Relaxed structures: NaLi3H4

One point defect at a time was put into NaLi3H4: Li vacancy; Na vacancy. The perfect cell has 32 atoms. Its lattice was held, and the atoms relaxed.

A neutral Li vacancy in NaLi3H4 (Pm-3m), 32-atom cell, spin-polarized, relaxed in r2SCAN:
{"group": "I4mm", "cell": {"a": 8.545, "c": 8.545}, "sites": [["H", "2a", 0, 0, 0.2701], ["H", "2a", 0, 0, 0.7286], ["H", "4b", 0, 0.5, 0.2499], ["H", "8c", 0.2494, 0.2494, 0.7494], ["H", "8d", 0, 0.2488, 0.4988], ["H", "8d", 0, 0.2808, 0.0003], ["Li", "2a", 0, 0, 0.4991], ["Li", "4b", 0, 0.5, 0.4996], ["Li", "8d", 0, 0.2488, 0.7478], ["Li", "8d", 0, 0.2492, 0.251], ["Na", "8c", 0.2444, 0.2444, 0.9994]]}

A neutral Na vacancy in NaLi3H4 (Pm-3m), 32-atom cell, spin-polarized, relaxed in r2SCAN:
31
Lattice="-4.2726 -4.2726 4.2726 -4.2726 4.2726 -4.2726 -4.2726 -4.2726 -4.2726" pbc="T T T"
H -6.423 -2.131 -6.413
H -6.43 -4.267 -4.252
H -8.558 -2.132 -4.254
Na -6.422 -2.131 -4.261
H -4.285 -2.136 -4.262
H -6.424 0.005 -4.255
H -4.27 2.143 -4.264
Li -10.695 -4.343 -2.202
Li -4.21 2.142 -2.2
H -6.421 -6.406 -2.127
H -8.561 -4.269 -2.123
H -4.285 -4.27 -2.126
Li -6.422 -4.191 -2.051
Li -8.486 -2.13 -2.052
H -6.421 -2.131 -2.11
Li -4.363 -2.13 -2.052
H -2.15 -2.133 -2.126
Li -6.419 -0.068 -2.051
H -4.284 0.006 -2.127
Na -6.421 -6.402 0.011
H -6.422 -4.253 0.008
Li -8.482 -4.189 0.009
Li -4.359 -4.188 0.01
H -4.3 -2.132 0.01
Na -2.148 -2.13 0.011
Li -8.477 -0.071 0.009
Li -4.357 -0.069 0.016
H -6.421 -0.009 0.009
H -4.289 -4.267 2.148
Li -6.423 -4.19 2.07
Li -4.362 -2.131 2.072
